Crystal record: Hf8Si7Ge (C2/m)

Hf8Si7Ge was derived from Ti8Si7Ge (Cm; itself made from TiSi by substitution) by replacing Ti by Hf.

How was it computed?
VASP relaxed the cell in PBEsol, with PBE PAW potentials (Si, Ge_d, Hf_pv), a 500 eV cutoff, Gaussian smearing of 0.1 eV. A copy was also relaxed with the machine-learned potential PET-MAD-S 1.6.

Computing times, on virtual CPUs of a shared server
Method | k-points | One run
PBEsol (VASP) | 6×6×6 | 4.3 min on 8 CPUs
r2SCAN (VASP) | 6×6×6 | 4.7 min on 16 CPUs
PET-MAD-S 1.6 | n/a | under 1 s on 1 CPU
One run is the wall time to compute the 16-atom cell from scratch, at fixed geometry with those k-points, plus any analysis of its bands, orbitals and charges, which differs between methods.

A machine-learned potential finds that this structure, once disturbed, distorts and gains at least 324 meV per atom. The density of states is a broadened average over interpolated bands, and can be 20% or more from the value at the Fermi level itself.

Where are the atoms?
Monoclinic, C2/m (No. 12), with a = 9.412 Å, b = 7.719 Å, c = 8.560 Å, β = 117.8°
Si 4f (1/4, 1/4, 1/2), 4g (0, 0.258, 0), 4i (0.283, 0, 0.008), 2c (0, 0, 1/2)
Hf 8j (0.377, 0.259, 0.246), 4i (0.628, 0, 0.258), 4i (0.130, 0, 0.241)
Ge 2d (0, 1/2, 1/2)

What is known of its stability?
At 0 K, PET-MAD-S 1.6 finds it unstable, with imaginary vibration at the zone centre (down to 134i cm⁻¹).

What does the calculation predict?
Formation energy (eV/atom): PBEsol gives −0.539, PET-MAD-S 1.6 gives −0.466
Volume per atom (Å³): PBEsol gives 17.19, PET-MAD-S 1.6 gives 17.76
Density of states within 0.4 eV of E_F (states/eV per atom): PBEsol gives 0.45

It has no band gap in PBEsol, and the states at the Fermi level are mainly Hf d.